Relaxed structures: Li3Al2

Films of Li3Al2 were cut with (0001) or (10-11) faces. Each has the bulk's composition, and bare surfaces. Indices refer to the conventional cell of the ordered crystal (R-3m). On the cubic axes of the simpler crystal in which Li and Al aren't told apart, (0001) is of the type {111} and (10-11) is of the type {411}. The in-plane lattice was held at the bulk's, and all atoms relaxed.

The (0001) surface of Li3Al2 (R-3m), 14.0 Å film, relaxed in PBEsol (GPAW):
15
Lattice="4.4449 0 0 -2.2224 3.8494 0 0 0 26.143" pbc="T T F"
Al 0 0 6.675
Li 2.222 1.283 7.408
Li 0 2.566 8.342
Li 0 0 9.462
Al 2.222 1.283 10.23
Al 0 2.566 11.152
Li 0 0 12.126
Li 2.222 1.283 13.072
Li 0 2.566 14.017
Al 0 0 14.991
Al 2.222 1.283 15.913
Li 0 2.566 16.681
Li 0 0 17.801
Li 2.222 1.283 18.735
Al 0 2.566 19.468

The (10-11) surface of Li3Al2 (R-3m), 11.1 Å film, relaxed in PBEsol (GPAW):
15
Lattice="4.4449 0 0 -2.2224 4.8674 0 0 0 23.3841" pbc="T T F"
Li 0 2.233 6.076
Al 2.222 3.662 7.186
Li 2.222 0.905 7.573
Al 0 3.279 8.656
Li 0 0.46 9.362
Li 2.222 2.644 10.095
Al 0 4.713 10.958
Li 0 2.037 11.692
Al 2.222 4.228 12.426
Li 2.222 1.43 13.289
Li 0 3.614 14.022
Al 0 0.795 14.729
Li 2.222 3.169 15.811
Al 2.222 0.412 16.198
Li 0 1.841 17.308
